Relaxed structures: ZrTiCSe

In ZrTiCSe, every C atom was replaced by B, N or O. Each began in the structure of ZrTiCSe, and the atoms and the lattice relaxed within its symmetry.

ZrTiCSe (P-6m2), relaxed in BEEF-vdW (VASP):
{"group": "P-6m2", "cell": {"a": 3.385, "c": 12.177}, "sites": [["C", "2i", "2/3", "1/3", 0.2343], ["Se", "1a", 0, 0, 0], ["Se", "1d", "1/3", "2/3", 0.5], ["Ti", "2h", "1/3", "2/3", 0.1483], ["Zr", "2g", 0, 0, 0.3368]]}

ZrTiCSe (P-6m2), relaxed in LAK (VASP):
{"group": "P-6m2", "cell": {"a": 3.414, "c": 12.209}, "sites": [["C", "2i", "2/3", "1/3", 0.2343], ["Se", "1a", 0, 0, 0], ["Se", "1d", "1/3", "2/3", 0.5], ["Ti", "2h", "1/3", "2/3", 0.1482], ["Zr", "2g", 0, 0, 0.3364]]}

ZrTiBSe (P-6m2), relaxed in PBEsol (our DFT code):
{"group": "P-6m2", "cell": {"a": 3.431, "c": 12.122}, "sites": [["B", "2i", "2/3", "1/3", 0.2344], ["Se", "1a", 0, 0, 0], ["Se", "1d", "1/3", "2/3", 0.5], ["Ti", "2h", "1/3", "2/3", 0.1412], ["Zr", "2g", 0, 0, 0.3431]]}

ZrTiBSe (P-6m2), relaxed in BEEF-vdW (VASP):
{"group": "P-6m2", "cell": {"a": 3.474, "c": 12.29}, "sites": [["B", "2i", "2/3", "1/3", 0.2348], ["Se", "1a", 0, 0, 0], ["Se", "1d", "1/3", "2/3", 0.5], ["Ti", "2h", "1/3", "2/3", 0.1425], ["Zr", "2g", 0, 0, 0.342]]}

ZrTiBSe (P-6m2), relaxed in LAK (VASP):
{"group": "P-6m2", "cell": {"a": 3.506, "c": 12.352}, "sites": [["B", "2i", "2/3", "1/3", 0.2352], ["Se", "1a", 0, 0, 0], ["Se", "1d", "1/3", "2/3", 0.5], ["Ti", "2h", "1/3", "2/3", 0.1426], ["Zr", "2g", 0, 0, 0.3416]]}

ZrTiNSe (P-6m2), relaxed in PBEsol (our DFT code):
{"group": "P-6m2", "cell": {"a": 3.322, "c": 11.818}, "sites": [["N", "2i", "2/3", "1/3", 0.2333], ["Se", "1a", 0, 0, 0], ["Se", "1d", "1/3", "2/3", 0.5], ["Ti", "2h", "1/3", "2/3", 0.1524], ["Zr", "2g", 0, 0, 0.3347]]}

ZrTiNSe (P-6m2), relaxed in BEEF-vdW (VASP):
{"group": "P-6m2", "cell": {"a": 3.383, "c": 11.934}, "sites": [["N", "2i", "2/3", "1/3", 0.234], ["Se", "1a", 0, 0, 0], ["Se", "1d", "1/3", "2/3", 0.5], ["Ti", "2h", "1/3", "2/3", 0.1532], ["Zr", "2g", 0, 0, 0.3336]]}

ZrTiNSe (P-6m2), relaxed in LAK (VASP):
{"group": "P-6m2", "cell": {"a": 3.414, "c": 11.943}, "sites": [["N", "2i", "2/3", "1/3", 0.2332], ["Se", "1a", 0, 0, 0], ["Se", "1d", "1/3", "2/3", 0.5], ["Ti", "2h", "1/3", "2/3", 0.1527], ["Zr", "2g", 0, 0, 0.3328]]}

ZrTiOSe (P-6m2), relaxed in PBEsol (our DFT code):
{"group": "P-6m2", "cell": {"a": 3.354, "c": 11.694}, "sites": [["O", "2i", "2/3", "1/3", 0.2297], ["Se", "1a", 0, 0, 0], ["Se", "1d", "1/3", "2/3", 0.5], ["Ti", "2h", "1/3", "2/3", 0.1544], ["Zr", "2g", 0, 0, 0.3356]]}

ZrTiOSe (P-6m2), relaxed in BEEF-vdW (VASP):
{"group": "P-6m2", "cell": {"a": 3.436, "c": 11.79}, "sites": [["O", "2i", "2/3", "1/3", 0.2297], ["Se", "1a", 0, 0, 0], ["Se", "1d", "1/3", "2/3", 0.5], ["Ti", "2h", "1/3", "2/3", 0.1549], ["Zr", "2g", 0, 0, 0.3345]]}

ZrTiOSe (P-6m2), relaxed in LAK (VASP):
{"group": "P-6m2", "cell": {"a": 3.477, "c": 11.717}, "sites": [["O", "2i", "2/3", "1/3", 0.2293], ["Se", "1a", 0, 0, 0], ["Se", "1d", "1/3", "2/3", 0.5], ["Ti", "2h", "1/3", "2/3", 0.1553], ["Zr", "2g", 0, 0, 0.3331]]}

ZrTiBSe (P-6m2), held on the lattice of ZrTiCSe, relaxed in r2SCAN (our DFT code):
{"group": "P-6m2", "cell": {"a": 3.38, "c": 12.105}, "sites": [["B", "2i", "2/3", "1/3", 0.234], ["Se", "1a", 0, 0, 0], ["Se", "1d", "1/3", "2/3", 0.5], ["Ti", "2h", "1/3", "2/3", 0.1411], ["Zr", "2g", 0, 0, 0.3428]]}

ZrTiBSe (P-6m2), held on the lattice of ZrTiCSe, relaxed in PBEsol (our DFT code):
{"group": "P-6m2", "cell": {"a": 3.337, "c": 12.033}, "sites": [["B", "2i", "2/3", "1/3", 0.2332], ["Se", "1a", 0, 0, 0], ["Se", "1d", "1/3", "2/3", 0.5], ["Ti", "2h", "1/3", "2/3", 0.1401], ["Zr", "2g", 0, 0, 0.3436]]}

ZrTiBSe (P-6m2), held on the lattice of ZrTiCSe, relaxed in BEEF-vdW (VASP):
{"group": "P-6m2", "cell": {"a": 3.385, "c": 12.178}, "sites": [["B", "2i", "2/3", "1/3", 0.2337], ["Se", "1a", 0, 0, 0], ["Se", "1d", "1/3", "2/3", 0.5], ["Ti", "2h", "1/3", "2/3", 0.1413], ["Zr", "2g", 0, 0, 0.3425]]}

ZrTiBSe (P-6m2), held on the lattice of ZrTiCSe, relaxed in LAK (VASP):
{"group": "P-6m2", "cell": {"a": 3.414, "c": 12.208}, "sites": [["B", "2i", "2/3", "1/3", 0.2342], ["Se", "1a", 0, 0, 0], ["Se", "1d", "1/3", "2/3", 0.5], ["Ti", "2h", "1/3", "2/3", 0.1416], ["Zr", "2g", 0, 0, 0.3422]]}
